Relaxed structures: ZrV2SnSe8

In ZrV2SnSe8, the spins of the V atoms were started parallel, alternating in sign from one plane of V to the next, or absent. The atoms, the lattice and the sizes of the moments relaxed in each state.

ZrV2SnSe8 (P-3m1), spins ferromagnetic, unstable to distortion according to a learned potential, relaxed in r2SCAN+D3(BJ) (VASP):
{"group": "P-3m1", "cell": {"a": 3.65, "c": 23.966}, "sites": [["Se", "2d", "1/3", "2/3", 0.0681], ["Se", "2d", "1/3", "2/3", 0.3103], ["Se", "2d", "1/3", "2/3", 0.5679], ["Se", "2d", "1/3", "2/3", 0.8088], ["Sn", "1a", 0, 0, 0], ["V", "2c", 0, 0, 0.2506], ["Zr", "1b", 0, 0, 0.5]]}

ZrV2SnSe8 (P-3m1), spins alternating (0001) planes, relaxed in rev-vdW-DF2 (VASP):
{"group": "P-3m1", "cell": {"a": 3.64, "c": 23.806}, "sites": [["Se", "2d", "1/3", "2/3", 0.0704], ["Se", "2d", "1/3", "2/3", 0.3116], ["Se", "2d", "1/3", "2/3", 0.5695], ["Se", "2d", "1/3", "2/3", 0.8093], ["Sn", "1a", 0, 0, 0], ["V", "2c", 0, 0, 0.2511], ["Zr", "1b", 0, 0, 0.5]]}

ZrV2SnSe8 (P-3m1), spins alternating (0001) planes, relaxed in r2SCAN+D3(BJ) (VASP):
{"group": "P-3m1", "cell": {"a": 3.651, "c": 23.94}, "sites": [["Se", "2d", "1/3", "2/3", 0.0682], ["Se", "2d", "1/3", "2/3", 0.3103], ["Se", "2d", "1/3", "2/3", 0.568], ["Se", "2d", "1/3", "2/3", 0.8088], ["Sn", "1a", 0, 0, 0], ["V", "2c", 0, 0, 0.2506], ["Zr", "1b", 0, 0, 0.5]]}

ZrV2SnSe8 (P-3m1), no spin, relaxed in rev-vdW-DF2 (VASP):
{"group": "P-3m1", "cell": {"a": 3.596, "c": 24.094}, "sites": [["Se", "2d", "1/3", "2/3", 0.0702], ["Se", "2d", "1/3", "2/3", 0.3121], ["Se", "2d", "1/3", "2/3", 0.5695], ["Se", "2d", "1/3", "2/3", 0.8099], ["Sn", "1a", 0, 0, 0], ["V", "2c", 0, 0, 0.251], ["Zr", "1b", 0, 0, 0.5]]}

ZrV2SnSe8 (P-3m1), no spin, relaxed in r2SCAN+D3(BJ) (VASP):
{"group": "P-3m1", "cell": {"a": 3.602, "c": 24.383}, "sites": [["Se", "2d", "1/3", "2/3", 0.0676], ["Se", "2d", "1/3", "2/3", 0.3107], ["Se", "2d", "1/3", "2/3", 0.5676], ["Se", "2d", "1/3", "2/3", 0.808], ["Sn", "1a", 0, 0, 0], ["V", "2c", 0, 0, 0.2514], ["Zr", "1b", 0, 0, 0.5]]}
